Relaxed structures: Zr3C2S

One point defect at a time was put into Zr3C2S: C vacancy; S-on-C antisite; Zr vacancy (3-fold site). The perfect cell has 48 atoms. Its lattice was held, and the atoms relaxed.

A neutral C vacancy in Zr3C2S (P63/mmc), 48-atom cell, relaxed in r2SCAN:
{"group": "P3m1", "cell": {"a": 6.822, "c": 17.545}, "sites": [["C", "1a", 0, 0, 0.9204], ["C", "1c", "2/3", "1/3", 0.0796], ["C", "1c", "2/3", "1/3", 0.4225], ["C", "3d", 0.0003, 0.5002, 0.9203], ["C", "3d", 0.1664, 0.3327, 0.4207], ["C", "3d", 0.1668, 0.3336, 0.0796], ["C", "3d", 0.5008, 0.0016, 0.5798], ["S", "1b", "1/3", "2/3", 0.2499], ["S", "1b", "1/3", "2/3", 0.7476], ["S", "3d", 0.3314, 0.1657, 0.7503], ["S", "3d", 0.3337, 0.1668, 0.2497], ["Zr", "1a", 0, 0, 0.1446], ["Zr", "1a", 0, 0, 0.3561], ["Zr", "1b", "1/3", "2/3", 0.4996], ["Zr", "1b", "1/3", "2/3", 0], ["Zr", "1c", "2/3", "1/3", 0.6449], ["Zr", "1c", "2/3", "1/3", 0.8558], ["Zr", "3d", 0.0021, 0.501, 0.3541], ["Zr", "3d", 0.1662, 0.3323, 0.8558], ["Zr", "3d", 0.1715, 0.343, 0.6481], ["Zr", "3d", 0.333, 0.1665, 0.0001], ["Zr", "3d", 0.3447, 0.1723, 0.4974], ["Zr", "3d", 0.5001, 0.0002, 0.1441]]}

A neutral C vacancy in Zr3C2S (P63/mmc), 48-atom cell, relaxed in PBEsol:
{"group": "P3m1", "cell": {"a": 6.753, "c": 17.386}, "sites": [["C", "1a", 0, 0, 0.921], ["C", "1c", "2/3", "1/3", 0.079], ["C", "1c", "2/3", "1/3", 0.4231], ["C", "3d", 0.0002, 0.5001, 0.9209], ["C", "3d", 0.1662, 0.3325, 0.4214], ["C", "3d", 0.1668, 0.3335, 0.079], ["C", "3d", 0.5006, 0.0011, 0.5792], ["S", "1b", "1/3", "2/3", 0.25], ["S", "1b", "1/3", "2/3", 0.7476], ["S", "3d", 0.331, 0.1655, 0.7502], ["S", "3d", 0.3337, 0.1668, 0.2498], ["Zr", "1a", 0, 0, 0.1452], ["Zr", "1a", 0, 0, 0.3553], ["Zr", "1b", "1/3", "2/3", 0.4996], ["Zr", "1b", "1/3", "2/3", 0], ["Zr", "1c", "2/3", "1/3", 0.6458], ["Zr", "1c", "2/3", "1/3", 0.8551], ["Zr", "3d", 0.0016, 0.5008, 0.3535], ["Zr", "3d", 0.1663, 0.3325, 0.8552], ["Zr", "3d", 0.1713, 0.3426, 0.6484], ["Zr", "3d", 0.3331, 0.1665, 0.0001], ["Zr", "3d", 0.3443, 0.1722, 0.4975], ["Zr", "3d", 0.5001, 0.0002, 0.1448]]}

A neutral S-on-C antisite in Zr3C2S (P63/mmc), 48-atom cell, relaxed in r2SCAN:
{"group": "P3m1", "cell": {"a": 6.822, "c": 17.545}, "sites": [["C", "1a", 0, 0, 0.9219], ["C", "1c", "2/3", "1/3", 0.0799], ["C", "1c", "2/3", "1/3", 0.4176], ["C", "3d", 0.1667, 0.3334, 0.0797], ["C", "3d", 0.1672, 0.3343, 0.4189], ["C", "3d", 0.5001, 0.0002, 0.9215], ["C", "3d", 0.5018, 0.0035, 0.5781], ["S", "1a", 0, 0, 0.5801], ["S", "1b", "1/3", "2/3", 0.249], ["S", "1b", "1/3", "2/3", 0.755], ["S", "3d", 0.3326, 0.1663, 0.2493], ["S", "3d", 0.3343, 0.1672, 0.751], ["Zr", "1a", 0, 0, 0.1443], ["Zr", "1a", 0, 0, 0.3551], ["Zr", "1b", "1/3", "2/3", 0.0006], ["Zr", "1b", "1/3", "2/3", 0.4977], ["Zr", "1c", "2/3", "1/3", 0.6445], ["Zr", "1c", "2/3", "1/3", 0.8565], ["Zr", "3d", 0.0019, 0.501, 0.3536], ["Zr", "3d", 0.1659, 0.3319, 0.857], ["Zr", "3d", 0.1816, 0.3632, 0.6484], ["Zr", "3d", 0.3335, 0.1668, 0.0006], ["Zr", "3d", 0.3494, 0.1747, 0.4969], ["Zr", "3d", 0.5, 0.0001, 0.1442]]}

A neutral S-on-C antisite in Zr3C2S (P63/mmc), 48-atom cell, relaxed in PBEsol:
{"group": "P3m1", "cell": {"a": 6.753, "c": 17.386}, "sites": [["C", "1a", 0, 0, 0.9225], ["C", "1c", "2/3", "1/3", 0.0793], ["C", "1c", "2/3", "1/3", 0.4181], ["C", "3d", 0.1667, 0.3334, 0.0791], ["C", "3d", 0.1673, 0.3346, 0.4195], ["C", "3d", 0.5, 0.0001, 0.922], ["C", "3d", 0.5012, 0.0024, 0.5778], ["S", "1a", 0, 0, 0.5791], ["S", "1b", "1/3", "2/3", 0.249], ["S", "1b", "1/3", "2/3", 0.7548], ["S", "3d", 0.3325, 0.1663, 0.2493], ["S", "3d", 0.3344, 0.1672, 0.7511], ["Zr", "1a", 0, 0, 0.1449], ["Zr", "1a", 0, 0, 0.3543], ["Zr", "1b", "1/3", "2/3", 0.0005], ["Zr", "1b", "1/3", "2/3", 0.498], ["Zr", "1c", "2/3", "1/3", 0.6454], ["Zr", "1c", "2/3", "1/3", 0.8559], ["Zr", "3d", 0.0017, 0.5008, 0.3529], ["Zr", "3d", 0.1659, 0.3318, 0.8563], ["Zr", "3d", 0.1798, 0.3596, 0.6489], ["Zr", "3d", 0.3335, 0.1668, 0.0006], ["Zr", "3d", 0.3486, 0.1743, 0.497], ["Zr", "3d", 0.5, 0.0001, 0.1449]]}

A neutral Zr vacancy (3-fold site) in Zr3C2S (P63/mmc), 48-atom cell, relaxed in r2SCAN:
{"group": "P3m1", "cell": {"a": 6.822, "c": 17.545}, "sites": [["C", "1a", 0, 0, 0.5788], ["C", "1a", 0, 0, 0.9239], ["C", "1c", "2/3", "1/3", 0.082], ["C", "1c", "2/3", "1/3", 0.4206], ["C", "3d", 0, 0.5, 0.579], ["C", "3d", 0.1667, 0.3334, 0.4194], ["C", "3d", 0.1761, 0.3522, 0.077], ["C", "3d", 0.5013, 0.0026, 0.9201], ["S", "1b", "1/3", "2/3", 0.2496], ["S", "1b", "1/3", "2/3", 0.7501], ["S", "3d", 0.3328, 0.1664, 0.2528], ["S", "3d", 0.3331, 0.1666, 0.7502], ["Zr", "1a", 0, 0, 0.352], ["Zr", "1b", "1/3", "2/3", 0.4993], ["Zr", "1b", "1/3", "2/3", 0.9999], ["Zr", "1c", "2/3", "1/3", 0.644], ["Zr", "1c", "2/3", "1/3", 0.857], ["Zr", "3d", 0.0051, 0.5025, 0.1446], ["Zr", "3d", 0.166, 0.332, 0.855], ["Zr", "3d", 0.1666, 0.3333, 0.6442], ["Zr", "3d", 0.3241, 0.1621, 0.0037], ["Zr", "3d", 0.3323, 0.1662, 0.4996], ["Zr", "3d", 0.502, 0.004, 0.3537]]}

A neutral Zr vacancy (3-fold site) in Zr3C2S (P63/mmc), 48-atom cell, relaxed in PBEsol:
{"group": "P3m1", "cell": {"a": 6.753, "c": 17.386}, "sites": [["C", "1a", 0, 0, 0.5782], ["C", "1a", 0, 0, 0.9243], ["C", "1c", "2/3", "1/3", 0.0813], ["C", "1c", "2/3", "1/3", 0.421], ["C", "3d", 0.0001, 0.5, 0.5784], ["C", "3d", 0.1667, 0.3335, 0.4198], ["C", "3d", 0.1748, 0.3495, 0.0773], ["C", "3d", 0.5011, 0.0023, 0.9211], ["S", "1b", "1/3", "2/3", 0.2496], ["S", "1b", "1/3", "2/3", 0.7501], ["S", "3d", 0.3314, 0.1657, 0.2521], ["S", "3d", 0.3333, 0.1666, 0.7503], ["Zr", "1a", 0, 0, 0.3518], ["Zr", "1b", "1/3", "2/3", 0.4993], ["Zr", "1b", "1/3", "2/3", 0.9997], ["Zr", "1c", "2/3", "1/3", 0.6447], ["Zr", "1c", "2/3", "1/3", 0.8562], ["Zr", "3d", 0.0046, 0.5023, 0.1452], ["Zr", "3d", 0.166, 0.3321, 0.8545], ["Zr", "3d", 0.1666, 0.3332, 0.6448], ["Zr", "3d", 0.3254, 0.1627, 0.0034], ["Zr", "3d", 0.3325, 0.1663, 0.4996], ["Zr", "3d", 0.5019, 0.0038, 0.3531]]}
